Relaxed structures: TaSe2

In TaSe2, one Ta atom in 8 was replaced by Ga or Ge. All runs used one cell of 24 atoms, in which the atoms and the lattice relaxed.

Ga substituting for Ta in TaSe2 (P63/mmc), 1 in 8, relaxed in r2SCAN+D3(BJ):
{"group": "P-6m2", "cell": {"a": 6.931, "c": 13.001}, "sites": [["Ga", "1a", 0, 0, 0], ["Se", "2g", 0, 0, 0.3775], ["Se", "2i", "2/3", "1/3", 0.1225], ["Se", "6n", 0.1679, 0.3359, 0.1302], ["Se", "6n", 0.5015, 0.0031, 0.3713], ["Ta", "1f", "2/3", "1/3", 0.5], ["Ta", "3j", 0.0193, 0.5096, 0], ["Ta", "3k", 0.1739, 0.3479, 0.5]]}

Ga substituting for Ta in TaSe2 (P63/mmc), 1 in 8, relaxed in rVV10:
{"group": "P-6m2", "cell": {"a": 7.032, "c": 13.06}, "sites": [["Ga", "1a", 0, 0, 0], ["Se", "2g", 0, 0, 0.372], ["Se", "2i", "2/3", "1/3", 0.1242], ["Se", "6n", 0.17, 0.34, 0.1329], ["Se", "6n", 0.5005, 0.0009, 0.3704], ["Ta", "1f", "2/3", "1/3", 0.5], ["Ta", "3j", 0.0183, 0.5092, 0], ["Ta", "3k", 0.1685, 0.337, 0.5]]}

Ga substituting for Ta in TaSe2 (P63/mmc), 1 in 8, relaxed in r2SCAN+rVV10:
{"group": "P-6m2", "cell": {"a": 6.936, "c": 13.019}, "sites": [["Ga", "1a", 0, 0, 0], ["Se", "2g", 0, 0, 0.3776], ["Se", "2i", "2/3", "1/3", 0.1224], ["Se", "6n", 0.168, 0.3359, 0.1302], ["Se", "6n", 0.5016, 0.0031, 0.3713], ["Ta", "1f", "2/3", "1/3", 0.5], ["Ta", "3j", 0.0192, 0.5096, 0], ["Ta", "3k", 0.1741, 0.3481, 0.5]]}

Ga substituting for Ta in TaSe2 (P63/mmc), 1 in 8, relaxed in HSE06+D3(BJ):
{"group": "P-6m2", "cell": {"a": 6.818, "c": 12.483}, "sites": [["Ga", "1a", 0, 0, 0], ["Se", "2g", 0, 0, 0.3731], ["Se", "2i", "2/3", "1/3", 0.1275], ["Se", "6n", 0.1675, 0.335, 0.1361], ["Se", "6n", 0.5021, 0.0042, 0.3654], ["Ta", "1f", "2/3", "1/3", 0.5], ["Ta", "3j", 0.0193, 0.5097, 0], ["Ta", "3k", 0.1748, 0.3496, 0.5]]}

Ge substituting for Ta in TaSe2 (P63/mmc), 1 in 8, relaxed in r2SCAN+D3(BJ):
{"group": "P-6m2", "cell": {"a": 6.96, "c": 12.957}, "sites": [["Ge", "1a", 0, 0, 0], ["Se", "2g", 0, 0, 0.3774], ["Se", "2i", "2/3", "1/3", 0.1226], ["Se", "6n", 0.1714, 0.3428, 0.1307], ["Se", "6n", 0.5017, 0.0033, 0.3712], ["Ta", "1f", "2/3", "1/3", 0.5], ["Ta", "3j", 0.0182, 0.5091, 0], ["Ta", "3k", 0.1742, 0.3484, 0.5]]}

Ge substituting for Ta in TaSe2 (P63/mmc), 1 in 8, relaxed in rVV10:
{"group": "P-6m2", "cell": {"a": 7.072, "c": 13.047}, "sites": [["Ge", "1a", 0, 0, 0], ["Se", "2g", 0, 0, 0.3713], ["Se", "2i", "2/3", "1/3", 0.1242], ["Se", "6n", 0.1744, 0.3489, 0.133], ["Se", "6n", 0.5003, 0.0005, 0.3711], ["Ta", "1f", "2/3", "1/3", 0.5], ["Ta", "3j", 0.0169, 0.5084, 0], ["Ta", "3k", 0.1672, 0.3344, 0.5]]}

Ge substituting for Ta in TaSe2 (P63/mmc), 1 in 8, relaxed in r2SCAN+rVV10:
{"group": "P-6m2", "cell": {"a": 6.965, "c": 13.009}, "sites": [["Ge", "1a", 0, 0, 0], ["Se", "2g", 0, 0, 0.3778], ["Se", "2i", "2/3", "1/3", 0.1222], ["Se", "6n", 0.1716, 0.3432, 0.1304], ["Se", "6n", 0.5016, 0.0033, 0.3716], ["Ta", "1f", "2/3", "1/3", 0.5], ["Ta", "3j", 0.0182, 0.5091, 0], ["Ta", "3k", 0.1741, 0.3482, 0.5]]}

Ge substituting for Ta in TaSe2 (P63/mmc), 1 in 8, relaxed in HSE06+D3(BJ):
{"group": "P-6m2", "cell": {"a": 6.835, "c": 12.485}, "sites": [["Ge", "1a", 0, 0, 0], ["Se", "2g", 0, 0, 0.3733], ["Se", "2i", "2/3", "1/3", 0.1272], ["Se", "6n", 0.17, 0.34, 0.1363], ["Se", "6n", 0.5021, 0.0042, 0.3656], ["Ta", "1f", "2/3", "1/3", 0.5], ["Ta", "3j", 0.0196, 0.5098, 0], ["Ta", "3k", 0.1748, 0.3496, 0.5]]}
